Relaxed structures: InGa4P3As2

A uniaxial stress strained InGa4P3As2 along [11-20]. Positive strain is tensile. Indices refer to the conventional cell of the ordered crystal (R3m). The atoms and the rest of the lattice relaxed, so that the only stress is the imposed one.

InGa4P3As2 (R3m), relaxed in HSE06 (our DFT code):
{"group": "R3m", "cell": {"a": 3.986, "c": 48.925}, "sites": [["As", "3a", 0, 0, 0.0481], ["As", "3a", 0, 0, 0.8533], ["Ga", "3a", 0, 0, 0.2038], ["Ga", "3a", 0, 0, 0.3984], ["Ga", "3a", 0, 0, 0.6008], ["Ga", "3a", 0, 0, 0.9978], ["In", "3a", 0, 0, 0.7996], ["P", "3a", 0, 0, 0.2522], ["P", "3a", 0, 0, 0.4466], ["P", "3a", 0, 0, 0.6493]]}

InGa4P3As2 (R3m), relaxed in LDA (VASP):
{"group": "R3m", "cell": {"a": 3.937, "c": 48.311}, "sites": [["As", "3a", 0, 0, 0.048], ["As", "3a", 0, 0, 0.8535], ["Ga", "3a", 0, 0, 0.2039], ["Ga", "3a", 0, 0, 0.3984], ["Ga", "3a", 0, 0, 0.6008], ["Ga", "3a", 0, 0, 0.9977], ["In", "3a", 0, 0, 0.7996], ["P", "3a", 0, 0, 0.2523], ["P", "3a", 0, 0, 0.4465], ["P", "3a", 0, 0, 0.6493]]}

InGa4P3As2 (R3m), relaxed in r2SCAN+rVV10 (our DFT code):
{"group": "R3m", "cell": {"a": 3.965, "c": 48.68}, "sites": [["As", "3a", 0, 0, 0.048], ["As", "3a", 0, 0, 0.8535], ["Ga", "3a", 0, 0, 0.2039], ["Ga", "3a", 0, 0, 0.3983], ["Ga", "3a", 0, 0, 0.6008], ["Ga", "3a", 0, 0, 0.9978], ["In", "3a", 0, 0, 0.7997], ["P", "3a", 0, 0, 0.2523], ["P", "3a", 0, 0, 0.4464], ["P", "3a", 0, 0, 0.6493]]}

InGa4P3As2 (R3m), +0.5% uniaxial strain along [11-20], relaxed in HSE06 (our DFT code):
{"group": "Cm", "cell": {"a": 6.894, "b": 4.006, "c": 16.452, "beta": 97.92}, "sites": [["As", "2a", 0.0479, 0, 0.1443], ["As", "2a", 0.3531, 0.5, 0.5601], ["Ga", "2a", 0.1009, 0.5, 0.8024], ["Ga", "2a", 0.204, 0, 0.6114], ["Ga", "2a", 0.3986, 0, 0.1953], ["Ga", "2a", 0.4979, 0.5, 0.9934], ["In", "2a", 0.2999, 0.5, 0.3985], ["P", "2a", 0.1491, 0.5, 0.948], ["P", "2a", 0.252, 0, 0.7568], ["P", "2a", 0.4464, 0, 0.3399]]}

InGa4P3As2 (R3m), +0.5% uniaxial strain along [11-20], relaxed in PBEsol (our DFT code):
{"group": "Cm", "cell": {"a": 6.863, "b": 3.989, "c": 16.375, "beta": 97.92}, "sites": [["As", "2a", 0.0478, 0, 0.1441], ["As", "2a", 0.3532, 0.5, 0.5604], ["Ga", "2a", 0.1009, 0.5, 0.8024], ["Ga", "2a", 0.2041, 0, 0.6117], ["Ga", "2a", 0.3986, 0, 0.1951], ["Ga", "2a", 0.4979, 0.5, 0.9931], ["In", "2a", 0.3, 0.5, 0.3987], ["P", "2a", 0.1491, 0.5, 0.9479], ["P", "2a", 0.2521, 0, 0.757], ["P", "2a", 0.4463, 0, 0.3396]]}

InGa4P3As2 (R3m), +0.5% uniaxial strain along [11-20], relaxed in r2SCAN (our DFT code):
{"group": "Cm", "cell": {"a": 6.881, "b": 3.998, "c": 16.422, "beta": 97.92}, "sites": [["As", "2a", 0.1467, 0, 0.4395], ["As", "2a", 0.4522, 0.5, 0.8559], ["Ga", "2a", 0.0021, 0, 0.0066], ["Ga", "2a", 0.1015, 0.5, 0.8051], ["Ga", "2a", 0.2959, 0.5, 0.3883], ["Ga", "2a", 0.399, 0, 0.1975], ["In", "2a", 0.2, 0, 0.6013], ["P", "2a", 0.0538, 0.5, 0.6606], ["P", "2a", 0.2479, 0.5, 0.2431], ["P", "2a", 0.3509, 0, 0.052]]}

InGa4P3As2 (R3m), +0.5% uniaxial strain along [11-20], relaxed in r2SCAN+rVV10 (our DFT code):
{"group": "Cm", "cell": {"a": 6.857, "b": 3.985, "c": 16.369, "beta": 97.91}, "sites": [["As", "2a", 0.0477, 0, 0.144], ["As", "2a", 0.3533, 0.5, 0.5605], ["Ga", "2a", 0.101, 0.5, 0.8025], ["Ga", "2a", 0.2041, 0, 0.6117], ["Ga", "2a", 0.3985, 0, 0.1949], ["Ga", "2a", 0.4979, 0.5, 0.9933], ["In", "2a", 0.3001, 0.5, 0.3989], ["P", "2a", 0.1491, 0.5, 0.948], ["P", "2a", 0.2521, 0, 0.757], ["P", "2a", 0.4462, 0, 0.3393]]}

InGa4P3As2 (R3m), +1% uniaxial strain along [11-20], relaxed in HSE06 (our DFT code):
{"group": "Cm", "cell": {"a": 6.884, "b": 4.026, "c": 16.434, "beta": 97.8}, "sites": [["As", "2a", 0.1471, 0, 0.4399], ["As", "2a", 0.4524, 0.5, 0.8556], ["Ga", "2a", 0.002, 0, 0.0067], ["Ga", "2a", 0.1012, 0.5, 0.8048], ["Ga", "2a", 0.2958, 0.5, 0.3887], ["Ga", "2a", 0.399, 0, 0.1977], ["In", "2a", 0.1997, 0, 0.6016], ["P", "2a", 0.0538, 0.5, 0.66], ["P", "2a", 0.2482, 0.5, 0.2432], ["P", "2a", 0.3511, 0, 0.052]]}

InGa4P3As2 (R3m), +1% uniaxial strain along [11-20], relaxed in PBEsol (our DFT code):
{"group": "Cm", "cell": {"a": 6.853, "b": 4.008, "c": 16.356, "beta": 97.8}, "sites": [["As", "2a", 0.0475, 0, 0.1442], ["As", "2a", 0.353, 0.5, 0.5604], ["Ga", "2a", 0.1011, 0.5, 0.8023], ["Ga", "2a", 0.2043, 0, 0.6116], ["Ga", "2a", 0.3988, 0, 0.195], ["Ga", "2a", 0.498, 0.5, 0.9931], ["In", "2a", 0.3004, 0.5, 0.3986], ["P", "2a", 0.1489, 0.5, 0.948], ["P", "2a", 0.2519, 0, 0.7571], ["P", "2a", 0.4461, 0, 0.3397]]}

InGa4P3As2 (R3m), +1% uniaxial strain along [11-20], relaxed in r2SCAN (our DFT code):
{"group": "Cm", "cell": {"a": 6.87, "b": 4.018, "c": 16.404, "beta": 97.8}, "sites": [["As", "2a", 0.1469, 0, 0.4395], ["As", "2a", 0.4525, 0.5, 0.8558], ["Ga", "2a", 0.002, 0, 0.0067], ["Ga", "2a", 0.1013, 0.5, 0.8051], ["Ga", "2a", 0.2957, 0.5, 0.3884], ["Ga", "2a", 0.3989, 0, 0.1976], ["In", "2a", 0.1996, 0, 0.6014], ["P", "2a", 0.054, 0.5, 0.6605], ["P", "2a", 0.2481, 0.5, 0.2431], ["P", "2a", 0.3511, 0, 0.052]]}

InGa4P3As2 (R3m), +1% uniaxial strain along [11-20], relaxed in r2SCAN+rVV10 (our DFT code):
{"group": "Cm", "cell": {"a": 6.846, "b": 4.005, "c": 16.351, "beta": 97.79}, "sites": [["As", "2a", 0.0475, 0, 0.1441], ["As", "2a", 0.353, 0.5, 0.5605], ["Ga", "2a", 0.1011, 0.5, 0.8024], ["Ga", "2a", 0.2043, 0, 0.6116], ["Ga", "2a", 0.3987, 0, 0.1948], ["Ga", "2a", 0.498, 0.5, 0.9933], ["In", "2a", 0.3005, 0.5, 0.3987], ["P", "2a", 0.1489, 0.5, 0.9481], ["P", "2a", 0.2519, 0, 0.757], ["P", "2a", 0.446, 0, 0.3394]]}

InGa4P3As2 (R3m), +1.5% uniaxial strain along [11-20], relaxed in HSE06 (our DFT code):
{"group": "Cm", "cell": {"a": 6.873, "b": 4.046, "c": 16.416, "beta": 97.69}, "sites": [["As", "2a", 0.1473, 0, 0.4398], ["As", "2a", 0.4526, 0.5, 0.8555], ["Ga", "2a", 0.0019, 0, 0.0067], ["Ga", "2a", 0.101, 0.5, 0.8048], ["Ga", "2a", 0.2956, 0.5, 0.3888], ["Ga", "2a", 0.3989, 0, 0.1978], ["In", "2a", 0.1992, 0, 0.6017], ["P", "2a", 0.054, 0.5, 0.6599], ["P", "2a", 0.2483, 0.5, 0.2432], ["P", "2a", 0.3513, 0, 0.0519]]}

InGa4P3As2 (R3m), +1.5% uniaxial strain along [11-20], relaxed in PBEsol (our DFT code):
{"group": "Cm", "cell": {"a": 6.842, "b": 4.028, "c": 16.338, "beta": 97.67}, "sites": [["As", "2a", 0.0473, 0, 0.1443], ["As", "2a", 0.3527, 0.5, 0.5605], ["Ga", "2a", 0.1012, 0.5, 0.8022], ["Ga", "2a", 0.2045, 0, 0.6115], ["Ga", "2a", 0.399, 0, 0.195], ["Ga", "2a", 0.4982, 0.5, 0.993], ["In", "2a", 0.3008, 0.5, 0.3985], ["P", "2a", 0.1488, 0.5, 0.9481], ["P", "2a", 0.2517, 0, 0.7571], ["P", "2a", 0.4459, 0, 0.3398]]}

InGa4P3As2 (R3m), +1.5% uniaxial strain along [11-20], relaxed in r2SCAN (our DFT code):
{"group": "Cm", "cell": {"a": 6.86, "b": 4.038, "c": 16.386, "beta": 97.68}, "sites": [["As", "2a", 0.0473, 0, 0.1443], ["As", "2a", 0.3529, 0.5, 0.5606], ["Ga", "2a", 0.1012, 0.5, 0.8024], ["Ga", "2a", 0.2045, 0, 0.6115], ["Ga", "2a", 0.3989, 0, 0.1949], ["Ga", "2a", 0.4981, 0.5, 0.9933], ["In", "2a", 0.3008, 0.5, 0.3985], ["P", "2a", 0.1487, 0.5, 0.9481], ["P", "2a", 0.2517, 0, 0.757], ["P", "2a", 0.4459, 0, 0.3396]]}

InGa4P3As2 (R3m), +1.5% uniaxial strain along [11-20], relaxed in LDA (VASP):
{"group": "Cm", "cell": {"a": 6.787, "b": 3.996, "c": 16.208, "beta": 97.66}, "sites": [["As", "2a", 0.1472, 0, 0.4395], ["As", "2a", 0.4528, 0.5, 0.8558], ["Ga", "2a", 0.0019, 0, 0.007], ["Ga", "2a", 0.1011, 0.5, 0.8051], ["Ga", "2a", 0.2954, 0.5, 0.3885], ["Ga", "2a", 0.3988, 0, 0.1978], ["In", "2a", 0.1991, 0, 0.6014], ["P", "2a", 0.0542, 0.5, 0.6603], ["P", "2a", 0.2483, 0.5, 0.2429], ["P", "2a", 0.3513, 0, 0.0519]]}

InGa4P3As2 (R3m), +1.5% uniaxial strain along [11-20], relaxed in r2SCAN+rVV10 (our DFT code):
{"group": "Cm", "cell": {"a": 6.836, "b": 4.024, "c": 16.333, "beta": 97.66}, "sites": [["As", "2a", 0.1472, 0, 0.4394], ["As", "2a", 0.4527, 0.5, 0.8558], ["Ga", "2a", 0.0018, 0, 0.0068], ["Ga", "2a", 0.1011, 0.5, 0.8052], ["Ga", "2a", 0.2955, 0.5, 0.3885], ["Ga", "2a", 0.3988, 0, 0.1977], ["In", "2a", 0.1991, 0, 0.6014], ["P", "2a", 0.0542, 0.5, 0.6605], ["P", "2a", 0.2483, 0.5, 0.243], ["P", "2a", 0.3513, 0, 0.0519]]}

InGa4P3As2 (R3m), +1.5% uniaxial strain along [11-20], other dimensions held, relaxed in HSE06 (our DFT code):
{"group": "Cm", "cell": {"a": 6.904, "b": 4.046, "c": 16.47, "beta": 98.03}, "sites": [["As", "2a", 0.0477, 0, 0.1445], ["As", "2a", 0.3523, 0.5, 0.5601], ["Ga", "2a", 0.101, 0.5, 0.8023], ["Ga", "2a", 0.2039, 0, 0.6112], ["Ga", "2a", 0.3993, 0, 0.1953], ["Ga", "2a", 0.4982, 0.5, 0.9934], ["In", "2a", 0.3009, 0.5, 0.3983], ["P", "2a", 0.1488, 0.5, 0.948], ["P", "2a", 0.2515, 0, 0.7568], ["P", "2a", 0.4463, 0, 0.3402]]}

InGa4P3As2 (R3m), +1.5% uniaxial strain along [11-20], other dimensions held, relaxed in PBEsol (our DFT code):
{"group": "Cm", "cell": {"a": 6.874, "b": 4.028, "c": 16.393, "beta": 98.03}, "sites": [["As", "2a", 0.0477, 0, 0.1443], ["As", "2a", 0.3523, 0.5, 0.5604], ["Ga", "2a", 0.101, 0.5, 0.8022], ["Ga", "2a", 0.204, 0, 0.6115], ["Ga", "2a", 0.3993, 0, 0.195], ["Ga", "2a", 0.4983, 0.5, 0.9931], ["In", "2a", 0.301, 0.5, 0.3984], ["P", "2a", 0.1489, 0.5, 0.948], ["P", "2a", 0.2515, 0, 0.7571], ["P", "2a", 0.4461, 0, 0.3399]]}

InGa4P3As2 (R3m), +1.5% uniaxial strain along [11-20], other dimensions held, relaxed in r2SCAN (our DFT code):
{"group": "Cm", "cell": {"a": 6.891, "b": 4.038, "c": 16.439, "beta": 98.03}, "sites": [["As", "2a", 0.0477, 0, 0.1443], ["As", "2a", 0.3524, 0.5, 0.5605], ["Ga", "2a", 0.101, 0.5, 0.8024], ["Ga", "2a", 0.204, 0, 0.6115], ["Ga", "2a", 0.3992, 0, 0.1949], ["Ga", "2a", 0.4982, 0.5, 0.9933], ["In", "2a", 0.301, 0.5, 0.3984], ["P", "2a", 0.1489, 0.5, 0.948], ["P", "2a", 0.2516, 0, 0.7569], ["P", "2a", 0.4461, 0, 0.3396]]}

InGa4P3As2 (R3m), +1.5% uniaxial strain along [11-20], other dimensions held, relaxed in r2SCAN+rVV10 (our DFT code):
{"group": "Cm", "cell": {"a": 6.867, "b": 4.024, "c": 16.388, "beta": 98.03}, "sites": [["As", "2a", 0.0477, 0, 0.1443], ["As", "2a", 0.3523, 0.5, 0.5606], ["Ga", "2a", 0.101, 0.5, 0.8024], ["Ga", "2a", 0.2039, 0, 0.6115], ["Ga", "2a", 0.3993, 0, 0.1948], ["Ga", "2a", 0.4983, 0.5, 0.9933], ["In", "2a", 0.3011, 0.5, 0.3985], ["P", "2a", 0.1488, 0.5, 0.9481], ["P", "2a", 0.2515, 0, 0.757], ["P", "2a", 0.4461, 0, 0.3396]]}
